Relaxed structures: Ga3NP2

Films of Ga3NP2 with (100) faces were cut to different thicknesses. Each has the bulk's composition, and bare surfaces. Indices refer to the conventional cell of the ordered crystal (I-4m2). On the cubic axes of the simpler crystal in which N and P aren't told apart, (100) is of the type {110}. The in-plane lattice was held at the bulk's, and all atoms relaxed.

Ga3NP2 (I-4m2), relaxed in PBEsol+D3(BJ) (Quantum ESPRESSO):
{"group": "I-4m2", "cell": {"a": 3.616, "c": 15.078}, "sites": [["Ga", "2a", 0, 0, 0], ["Ga", "4e", 0, 0, 0.314], ["N", "2d", 0, 0.5, 0.75], ["P", "4f", 0, 0.5, 0.0927]]}

The (100) surface of Ga3NP2 (I-4m2), 3.6 Å film, relaxed in r2SCAN (VASP):
12
Lattice="15.2675 0 0 0 3.651 0 0 0 14.8213" pbc="T T F"
P 14.367 0 5.604
P 8.137 0 5.882
Ga 10.419 0 5.919
N 11.197 1.825 5.903
Ga 13.045 1.825 5.851
Ga 7.723 1.825 7.167
Ga 0.089 0 7.654
N 3.563 0 8.919
P 0.503 1.825 8.939
Ga 2.786 1.825 8.902
Ga 5.411 0 8.97
P 6.733 1.825 9.217

The (100) surface of Ga3NP2 (I-4m2), 3.6 Å film, relaxed in PBEsol (VASP):
12
Lattice="15.2208 0 0 0 3.6425 0 0 0 14.8213" pbc="T T F"
P 14.332 0 5.584
P 8.102 0 5.873
Ga 13.007 1.821 5.88
Ga 10.387 0 5.978
N 11.165 1.821 5.97
Ga 7.694 1.821 7.176
Ga 0.084 0 7.645
Ga 2.777 1.821 8.843
N 3.555 0 8.851
Ga 5.397 0 8.941
P 0.492 1.821 8.948
P 6.722 1.821 9.238

The (100) surface of Ga3NP2 (I-4m2), 3.6 Å film, relaxed in PBEsol+D3(BJ) (Quantum ESPRESSO):
12
Lattice="15.0793 0 0 0 3.6155 0 0 0 14.8213" pbc="T T F"
P 14.229 0 5.553
P 8.001 0 5.863
Ga 12.902 1.808 5.896
Ga 10.28 0 6.036
N 11.063 1.808 6.043
Ga 7.612 1.808 7.185
Ga 0.072 0 7.636
N 3.523 0 8.778
Ga 2.741 1.808 8.786
Ga 5.363 0 8.926
P 0.461 1.808 8.959
P 6.69 1.808 9.268

The (100) surface of Ga3NP2 (I-4m2), 5.5 Å film, relaxed in r2SCAN (VASP):
18
Lattice="15.2675 0 0 0 3.651 0 0 0 16.6425" pbc="T T F"
P 9.185 0 6.172
P 13.755 0 6.203
N 3.698 0 6.681
Ga 7.961 1.825 6.733
Ga 2.932 1.825 6.764
Ga 12.579 1.825 6.857
Ga 4.783 0 8.321
Ga 10.278 0 8.321
Ga 14.932 0 8.321
P 1.117 1.825 8.321
P 6.233 1.825 8.321
N 11.291 1.825 8.321
Ga 12.579 1.825 9.785
Ga 2.932 1.825 9.879
Ga 7.961 1.825 9.91
N 3.698 0 9.962
P 13.755 0 10.439
P 9.185 0 10.47

The (100) surface of Ga3NP2 (I-4m2), 5.5 Å film, relaxed in PBEsol (VASP):
18
Lattice="15.2208 0 0 0 3.6425 0 0 0 16.6425" pbc="T T F"
P 9.174 0 6.165
P 13.722 0 6.189
N 3.688 0 6.676
Ga 7.944 1.821 6.744
Ga 2.921 1.821 6.775
Ga 12.543 1.821 6.864
Ga 4.756 0 8.321
Ga 10.242 0 8.321
Ga 14.861 0 8.321
P 1.097 1.821 8.321
P 6.208 1.821 8.321
N 11.256 1.821 8.321
Ga 12.543 1.821 9.779
Ga 2.921 1.821 9.867
Ga 7.944 1.821 9.898
N 3.688 0 9.967
P 9.174 0 10.478
P 13.722 0 10.453

The (100) surface of Ga3NP2 (I-4m2), 5.5 Å film, relaxed in PBEsol+D3(BJ) (Quantum ESPRESSO):
18
Lattice="15.0793 0 0 0 3.6155 0 0 0 16.6425" pbc="T T F"
P 9.11 0 6.153
P 13.602 0 6.181
N 3.656 0 6.666
Ga 7.873 1.808 6.737
Ga 2.885 1.808 6.767
Ga 12.415 1.808 6.856
Ga 4.709 0 8.321
Ga 10.138 0 8.321
Ga 14.707 0 8.321
P 1.084 1.808 8.321
P 6.159 1.808 8.321
N 11.144 1.808 8.321
Ga 12.415 1.808 9.787
Ga 2.885 1.808 9.876
Ga 7.873 1.808 9.906
N 3.656 0 9.977
P 9.11 0 10.49
P 13.602 0 10.462

The (100) surface of Ga3NP2 (I-4m2), 7.3 Å film, relaxed in r2SCAN (VASP):
24
Lattice="15.2675 0 0 0 3.651 0 0 0 18.4638" pbc="T T F"
P 13.518 0 6.204
P 9.3 0 6.36
N 3.79 0 6.594
Ga 3.074 1.825 6.621
Ga 8.07 1.825 6.924
Ga 12.496 1.825 7.114
Ga 15.056 0 7.979
P 1.212 1.825 8.02
Ga 4.853 0 8.204
P 6.275 1.825 8.355
Ga 10.285 0 8.519
N 11.31 1.825 8.627
N 3.676 0 9.837
Ga 2.652 1.825 9.944
P 13.909 0 10.109
Ga 12.487 1.825 10.26
P 8.845 0 10.443
Ga 7.422 1.825 10.485
Ga 4.863 0 11.35
Ga 0.436 0 11.54
Ga 10.707 0 11.843
N 11.424 1.825 11.87
P 1.666 1.825 12.103
P 5.884 1.825 12.26

The (100) surface of Ga3NP2 (I-4m2), 7.3 Å film, relaxed in PBEsol (VASP):
24
Lattice="15.2208 0 0 0 3.6425 0 0 0 18.4638" pbc="T T F"
P 13.447 0 6.196
P 9.317 0 6.374
N 3.785 0 6.579
Ga 3.067 1.821 6.619
Ga 8.078 1.821 6.95
Ga 12.438 1.821 7.141
Ga 14.986 0 7.969
P 1.191 1.821 8
Ga 4.841 0 8.187
P 6.264 1.821 8.356
Ga 10.253 0 8.557
N 11.27 1.821 8.659
N 3.659 0 9.805
Ga 2.642 1.821 9.907
P 13.875 0 10.108
Ga 12.451 1.821 10.277
P 8.801 0 10.464
Ga 7.375 1.821 10.495
Ga 4.828 0 11.323
Ga 0.467 0 11.514
Ga 10.677 0 11.845
N 11.395 1.821 11.884
P 1.707 1.821 12.089
P 5.836 1.821 12.268

The (100) surface of Ga3NP2 (I-4m2), 7.3 Å film, relaxed in PBEsol+D3(BJ) (Quantum ESPRESSO):
24
Lattice="15.0793 0 0 0 3.6155 0 0 0 18.4638" pbc="T T F"
P 13.306 0 6.183
P 9.259 0 6.375
N 3.766 0 6.554
Ga 3.041 1.808 6.602
Ga 8.013 1.808 6.955
Ga 12.301 1.808 7.141
Ga 14.832 0 7.956
P 1.177 1.808 7.991
Ga 4.798 0 8.179
P 6.216 1.808 8.368
Ga 10.148 0 8.573
N 11.156 1.808 8.677
N 3.616 0 9.787
Ga 2.608 1.808 9.891
P 13.756 0 10.095
Ga 12.338 1.808 10.285
P 8.717 0 10.473
Ga 7.293 1.808 10.507
Ga 4.762 0 11.322
Ga 0.474 0 11.509
Ga 10.581 0 11.862
N 11.306 1.808 11.91
P 1.72 1.808 12.089
P 5.767 1.808 12.28
